Relaxed structures: Sn7C

Shear strain was applied to Sn7C between [001] and [010]. The strain is the decrease of the right angle between them, in hundredths of a radian. Only the atoms relaxed in the strained cells.

Sn7C (Pm), +1.8% shear strain between [001] and [010], relaxed in r2SCAN (our DFT code):
8
Lattice="-0.0417 -0.0004 -7.2136 0.0393 4.3289 0 7.595 0.0678 0.0018" pbc="T T T"
Sn 6.161 4.36 -6.769
Sn 2.712 2.18 -6.698
Sn 2.93 2.194 -3.889
Sn 5.96 4.38 -3.864
C 5.057 2.206 -3.202
Sn 1.207 0.033 -3.126
Sn 5.114 2.205 -0.98
Sn 1.229 0.029 -0.318

Sn7C (Pm), +1.8% shear strain between [001] and [010], relaxed in PBEsol (our DFT code):
8
Lattice="-0.0393 -0.0004 -7.188 0.0388 4.3137 0 7.5089 0.0676 -0.0002" pbc="T T T"
Sn 2.709 2.169 -6.673
Sn 6.07 4.347 -6.722
Sn 2.894 2.187 -3.871
Sn 5.862 4.361 -3.829
C 5.014 2.2 -3.207
Sn 1.18 0.034 -3.125
Sn 5.089 2.199 -1.004
Sn 1.216 0.027 -0.322

Sn7C (Pm), +1.8% shear strain between [001] and [010], relaxed in HSE06 (our DFT code):
8
Lattice="-0.0442 -0.0004 -7.1835 0.0393 4.3075 0 7.5987 0.0675 0.0044" pbc="T T T"
Sn 2.707 2.169 -6.674
Sn 6.158 4.339 -6.746
Sn 5.935 0.052 -3.851
Sn 2.941 2.182 -3.875
C 5.06 2.197 -3.188
Sn 1.214 0.03 -3.105
Sn 5.104 2.194 -0.974
Sn 1.218 0.028 -0.302

Sn7C (Pm), +1.8% shear strain between [001] and [010], relaxed in LDA (CP2K):
8
Lattice="-0.0428 -0.0003 -7.0446 0.0384 4.2386 0 7.4197 0.0664 0.004" pbc="T T T"
Sn 6.023 4.272 -6.612
Sn 2.638 2.134 -6.546
Sn 2.852 2.147 -3.805
Sn 5.829 4.288 -3.78
Sn 1.183 0.031 -3.054
C 4.936 2.16 -3.119
Sn 4.996 2.161 -0.938
Sn 1.203 0.027 -0.309

Sn7C (Pm), +3.6% shear strain between [001] and [010], relaxed in r2SCAN (our DFT code):
8
Lattice="-0.0417 -0.0007 -7.2136 0.0786 4.3289 0 7.595 0.1356 0.0018" pbc="T T T"
Sn 6.202 4.393 -6.769
Sn 2.731 2.192 -6.698
Sn 2.95 2.224 -3.889
Sn 5.999 4.43 -3.863
C 5.077 2.247 -3.203
Sn 1.207 0.067 -3.126
Sn 5.133 2.247 -0.98
Sn 1.228 0.056 -0.318

Sn7C (Pm), +3.6% shear strain between [001] and [010], relaxed in PBEsol (our DFT code):
8
Lattice="-0.0393 -0.0007 -7.188 0.0777 4.3137 0 7.5089 0.1351 -0.0002" pbc="T T T"
Sn 2.728 2.178 -6.673
Sn 6.11 4.38 -6.721
Sn 2.914 2.22 -3.87
Sn 5.902 4.407 -3.829
C 5.033 2.243 -3.208
Sn 1.18 0.071 -3.126
Sn 5.107 2.242 -1.005
Sn 1.215 0.051 -0.322

Sn7C (Pm), +3.6% shear strain between [001] and [010], relaxed in HSE06 (our DFT code):
8
Lattice="-0.0442 -0.0007 -7.1835 0.0786 4.3075 0 7.5987 0.1349 0.0044" pbc="T T T"
Sn 2.729 2.183 -6.674
Sn 6.198 4.371 -6.748
Sn 2.959 2.211 -3.874
Sn 6.013 4.412 -3.854
C 5.076 2.24 -3.189
Sn 1.211 0.061 -3.101
Sn 5.125 2.234 -0.976
Sn 1.22 0.054 -0.299

Sn7C (Pm), +3.6% shear strain between [001] and [010], relaxed in LDA (CP2K):
8
Lattice="-0.0428 -0.0007 -7.0446 0.0767 4.2386 0 7.4197 0.1328 0.004" pbc="T T T"
Sn 6.061 4.304 -6.61
Sn 2.658 2.147 -6.545
Sn 2.874 2.177 -3.806
Sn 5.867 4.335 -3.781
Sn 1.185 0.064 -3.054
C 4.953 2.199 -3.118
Sn 5.014 2.202 -0.941
Sn 1.203 0.053 -0.309

Sn7C (Pm), +5.4% shear strain between [001] and [010], relaxed in r2SCAN (our DFT code):
8
Lattice="-0.0417 -0.0011 -7.2136 0.1178 4.3289 0 7.595 0.2034 0.0018" pbc="T T T"
Sn 6.241 4.427 -6.768
Sn 2.749 2.204 -6.698
Sn 2.97 2.254 -3.888
Sn 6.041 4.481 -3.862
C 5.096 2.289 -3.203
Sn 1.207 0.101 -3.128
Sn 5.153 2.289 -0.981
Sn 1.227 0.081 -0.319

Sn7C (Pm), +5.4% shear strain between [001] and [010], relaxed in PBEsol (our DFT code):
8
Lattice="-0.0393 -0.0011 -7.188 0.1165 4.3137 0 7.5089 0.2027 -0.0002" pbc="T T T"
Sn 2.746 2.186 -6.672
Sn 6.149 4.414 -6.72
Sn 2.935 2.252 -3.868
Sn 5.942 4.454 -3.827
C 5.053 2.287 -3.208
Sn 1.178 0.108 -3.129
Sn 5.126 2.287 -1.006
Sn 1.214 0.075 -0.324

Sn7C (Pm), +5.4% shear strain between [001] and [010], relaxed in HSE06 (our DFT code):
8
Lattice="-0.0442 -0.0011 -7.1835 0.1179 4.3075 0.0001 7.5987 0.2024 0.0044" pbc="T T T"
Sn 2.747 2.197 -6.674
Sn 6.239 4.404 -6.747
Sn 2.98 2.239 -3.875
Sn 6.053 4.463 -3.851
C 5.098 2.282 -3.189
Sn 1.211 0.093 -3.104
Sn 5.144 2.274 -0.976
Sn 1.217 0.082 -0.3

Sn7C (Pm), +5.4% shear strain between [001] and [010], relaxed in LDA (CP2K):
8
Lattice="-0.0428 -0.001 -7.0446 0.1151 4.2386 0.0001 7.4197 0.1992 0.004" pbc="T T T"
Sn 6.099 4.337 -6.609
Sn 2.677 2.16 -6.544
Sn 2.894 2.208 -3.804
Sn 5.907 4.382 -3.779
Sn 1.184 0.097 -3.056
C 4.972 2.239 -3.119
Sn 5.033 2.244 -0.942
Sn 1.202 0.079 -0.31
